Relaxed structures: GeSi8C3

A uniaxial stress strained GeSi8C3 along [001]. Positive strain is tensile. Indices refer to the conventional cell of the ordered crystal (Cm). The atoms and the rest of the lattice relaxed, so that the only stress is the imposed one.

GeSi8C3 (Cm), relaxed in rev-vdW-DF2 (CP2K):
{"group": "Cm", "cell": {"a": 9.685, "b": 3.408, "c": 11.963, "beta": 99.86}, "sites": [["C", "2a", 0.006, 0, 0.428], ["C", "2a", 0.2558, 0, 0.065], ["C", "2a", 0.4903, 0.5, 0.5611], ["Ge", "2a", 0.0495, 0.5, 0.8242], ["Si", "2a", 0.0692, 0, 0.0994], ["Si", "2a", 0.0749, 0.5, 0.6297], ["Si", "2a", 0.2091, 0, 0.4305], ["Si", "2a", 0.2451, 0.5, 0.9744], ["Si", "2a", 0.2875, 0.5, 0.5562], ["Si", "2a", 0.4231, 0, 0.3565], ["Si", "2a", 0.4391, 0, 0.1634], ["Si", "2a", 0.4503, 0.5, 0.9117]]}

GeSi8C3 (Cm), -1% uniaxial strain along [001], relaxed in PBE (GPAW):
{"group": "Cm", "cell": {"a": 9.725, "b": 3.417, "c": 11.884, "beta": 99.3}, "sites": [["C", "2a", 0.0065, 0, 0.4285], ["C", "2a", 0.255, 0, 0.0657], ["C", "2a", 0.4901, 0.5, 0.5606], ["Ge", "2a", 0.0525, 0.5, 0.8245], ["Si", "2a", 0.0682, 0, 0.0982], ["Si", "2a", 0.0737, 0.5, 0.6282], ["Si", "2a", 0.2091, 0, 0.4301], ["Si", "2a", 0.2452, 0.5, 0.9759], ["Si", "2a", 0.2876, 0.5, 0.5561], ["Si", "2a", 0.4246, 0, 0.3578], ["Si", "2a", 0.4369, 0, 0.163], ["Si", "2a", 0.4505, 0.5, 0.9113]]}

GeSi8C3 (Cm), -1% uniaxial strain along [001], relaxed in rev-vdW-DF2 (CP2K):
{"group": "Cm", "cell": {"a": 9.697, "b": 3.416, "c": 11.838, "beta": 99.88}, "sites": [["C", "2a", 0.0062, 0, 0.4276], ["C", "2a", 0.2555, 0, 0.0649], ["C", "2a", 0.4907, 0.5, 0.5616], ["Ge", "2a", 0.0486, 0.5, 0.8245], ["Si", "2a", 0.0695, 0, 0.1003], ["Si", "2a", 0.0752, 0.5, 0.6299], ["Si", "2a", 0.2093, 0, 0.43], ["Si", "2a", 0.2447, 0.5, 0.9741], ["Si", "2a", 0.2879, 0.5, 0.5567], ["Si", "2a", 0.4235, 0, 0.3564], ["Si", "2a", 0.4392, 0, 0.1628], ["Si", "2a", 0.4495, 0.5, 0.9113]]}

GeSi8C3 (Cm), +1% uniaxial strain along [001], relaxed in PBE (GPAW):
{"group": "Cm", "cell": {"a": 9.705, "b": 3.393, "c": 12.124, "beta": 99.34}, "sites": [["C", "2a", 0.0056, 0, 0.4292], ["C", "2a", 0.256, 0, 0.0659], ["C", "2a", 0.4893, 0.5, 0.5595], ["Ge", "2a", 0.0542, 0.5, 0.824], ["Si", "2a", 0.0683, 0, 0.097], ["Si", "2a", 0.0734, 0.5, 0.628], ["Si", "2a", 0.2082, 0, 0.4305], ["Si", "2a", 0.246, 0.5, 0.9763], ["Si", "2a", 0.2869, 0.5, 0.5553], ["Si", "2a", 0.4233, 0, 0.3577], ["Si", "2a", 0.4368, 0, 0.1641], ["Si", "2a", 0.4521, 0.5, 0.9126]]}

GeSi8C3 (Cm), +1% uniaxial strain along [001], relaxed in rev-vdW-DF2 (CP2K):
{"group": "Cm", "cell": {"a": 9.678, "b": 3.395, "c": 12.077, "beta": 99.89}, "sites": [["C", "2a", 0.0056, 0, 0.4283], ["C", "2a", 0.2563, 0, 0.0652], ["C", "2a", 0.4899, 0.5, 0.5606], ["Ge", "2a", 0.0504, 0.5, 0.8239], ["Si", "2a", 0.0694, 0, 0.0987], ["Si", "2a", 0.0748, 0.5, 0.6294], ["Si", "2a", 0.2086, 0, 0.4306], ["Si", "2a", 0.2456, 0.5, 0.9747], ["Si", "2a", 0.2872, 0.5, 0.5557], ["Si", "2a", 0.4224, 0, 0.3566], ["Si", "2a", 0.4389, 0, 0.1641], ["Si", "2a", 0.451, 0.5, 0.9123]]}

GeSi8C3 (Cm), +2% uniaxial strain along [001], relaxed in PBE (GPAW):
{"group": "Cm", "cell": {"a": 9.692, "b": 3.38, "c": 12.244, "beta": 99.4}, "sites": [["C", "2a", 0.005, 0, 0.4295], ["C", "2a", 0.2565, 0, 0.066], ["C", "2a", 0.489, 0.5, 0.5589], ["Ge", "2a", 0.0548, 0.5, 0.8239], ["Si", "2a", 0.0685, 0, 0.0965], ["Si", "2a", 0.0733, 0.5, 0.628], ["Si", "2a", 0.2076, 0, 0.4305], ["Si", "2a", 0.2463, 0.5, 0.9766], ["Si", "2a", 0.2866, 0.5, 0.555], ["Si", "2a", 0.4226, 0, 0.3574], ["Si", "2a", 0.437, 0, 0.1645], ["Si", "2a", 0.4528, 0.5, 0.9133]]}

GeSi8C3 (Cm), +2% uniaxial strain along [001], relaxed in rev-vdW-DF2 (CP2K):
{"group": "Cm", "cell": {"a": 9.672, "b": 3.378, "c": 12.196, "beta": 99.97}, "sites": [["C", "2a", 0.005, 0, 0.4285], ["C", "2a", 0.257, 0, 0.0654], ["C", "2a", 0.4895, 0.5, 0.56], ["Ge", "2a", 0.0514, 0.5, 0.8237], ["Si", "2a", 0.0698, 0, 0.098], ["Si", "2a", 0.0748, 0.5, 0.6291], ["Si", "2a", 0.2079, 0, 0.4305], ["Si", "2a", 0.246, 0.5, 0.9751], ["Si", "2a", 0.2869, 0.5, 0.5553], ["Si", "2a", 0.4214, 0, 0.3565], ["Si", "2a", 0.4387, 0, 0.1647], ["Si", "2a", 0.4517, 0.5, 0.9131]]}

GeSi8C3 (Cm), +2% uniaxial strain along [001], other dimensions held, relaxed in PBE (GPAW):
{"group": "Cm", "cell": {"a": 9.722, "b": 3.407, "c": 12.244, "beta": 99.43}, "sites": [["C", "2a", 0.0055, 0, 0.4296], ["C", "2a", 0.2562, 0, 0.0658], ["C", "2a", 0.4891, 0.5, 0.559], ["Ge", "2a", 0.054, 0.5, 0.8243], ["Si", "2a", 0.0681, 0, 0.0963], ["Si", "2a", 0.0732, 0.5, 0.6278], ["Si", "2a", 0.2084, 0, 0.4314], ["Si", "2a", 0.2463, 0.5, 0.9764], ["Si", "2a", 0.2865, 0.5, 0.5545], ["Si", "2a", 0.4232, 0, 0.3578], ["Si", "2a", 0.4371, 0, 0.1641], ["Si", "2a", 0.4525, 0.5, 0.9129]]}

GeSi8C3 (Cm), +2% uniaxial strain along [001], other dimensions held, relaxed in rev-vdW-DF2 (CP2K):
{"group": "Cm", "cell": {"a": 9.694, "b": 3.407, "c": 12.196, "beta": 100.05}, "sites": [["C", "2a", 0.0054, 0, 0.4287], ["C", "2a", 0.2566, 0, 0.0651], ["C", "2a", 0.4897, 0.5, 0.5601], ["Ge", "2a", 0.0502, 0.5, 0.824], ["Si", "2a", 0.0693, 0, 0.098], ["Si", "2a", 0.0748, 0.5, 0.6291], ["Si", "2a", 0.2086, 0, 0.4314], ["Si", "2a", 0.2458, 0.5, 0.9748], ["Si", "2a", 0.2869, 0.5, 0.555], ["Si", "2a", 0.4221, 0, 0.3567], ["Si", "2a", 0.4392, 0, 0.1643], ["Si", "2a", 0.4513, 0.5, 0.9126]]}
